Relaxed structures: TiRuO4

Films of TiRuO4 with (110) faces were cut to different thicknesses. Each has the bulk's composition, and bare surfaces. Indices refer to the conventional cell of the ordered crystal (I41md). On the tetragonal axes of the simpler crystal in which Ti and Ru aren't told apart, (110) is of the type {100}. The in-plane lattice was held at the bulk's, and all atoms relaxed.

The (110) surface of TiRuO4 (I41md), 4.6 Å film, relaxed in PBEsol (GPAW):
12
Lattice="5.4607 0.001 0 -2.3875 4.9111 0 0 0 17.2259" pbc="T T F"
O -0.597 2.077 6.456
O 1.113 4.475 6.52
Ti -0.141 3.556 7.424
Ru 3.6 1.194 7.584
O 3.371 3.007 8.242
O 1.874 0.427 8.28
O 0.681 2.883 8.946
O 4.564 0.551 8.984
Ru 2.406 3.649 9.642
Ti 1.052 1.101 9.802
O 2.307 2.02 10.706
O -1.791 4.532 10.77

The (110) surface of TiRuO4 (I41md), 6.9 Å film, relaxed in PBEsol (GPAW):
18
Lattice="5.4607 0.001 0 -2.3875 4.9111 0 0 0 19.5413" pbc="T T F"
O -0.746 2.173 6.426
O 0.955 4.559 6.508
Ru 3.463 1.27 7.531
Ti -0.254 3.61 7.466
O 1.775 0.485 8.27
O 3.369 3.007 8.367
O 4.57 0.606 8.848
O 0.743 2.949 8.885
Ti 0.726 1.161 9.771
Ru 2.347 3.751 9.771
O 2.327 1.958 10.657
O -1.454 4.375 10.693
O 1.23 4.345 11.175
O -0.34 1.808 11.271
Ru -0.372 3.669 12.01
Ti 3.357 1.35 12.075
O 3.682 2.853 13.033
O 2.28 0.279 13.116

The (110) surface of TiRuO4 (I41md), 9.3 Å film, relaxed in PBEsol (GPAW):
24
Lattice="5.4607 0.001 0 -2.3875 4.9111 0 0 0 21.8566" pbc="T T F"
O -0.741 2.127 6.39
O 1.005 4.523 6.494
Ti -0.226 3.574 7.428
Ru 3.55 1.21 7.557
O 1.83 0.463 8.247
O 3.434 2.982 8.341
O 0.777 2.909 8.824
O 4.623 0.522 8.855
Ru 2.374 3.701 9.717
Ti 0.906 1.159 9.809
O 2.393 1.907 10.659
O -1.486 4.395 10.692
O -0.338 1.906 11.198
O 1.244 4.396 11.164
Ti 3.636 1.159 12.048
Ru -0.356 3.701 12.14
O 1.893 0.522 13.002
O 3.507 2.909 13.033
O 0.703 2.982 13.516
O 4.56 0.464 13.61
Ru 0.82 1.21 14.3
Ti 2.505 3.574 14.428
O -1.725 4.522 15.363
O 1.989 2.127 15.466
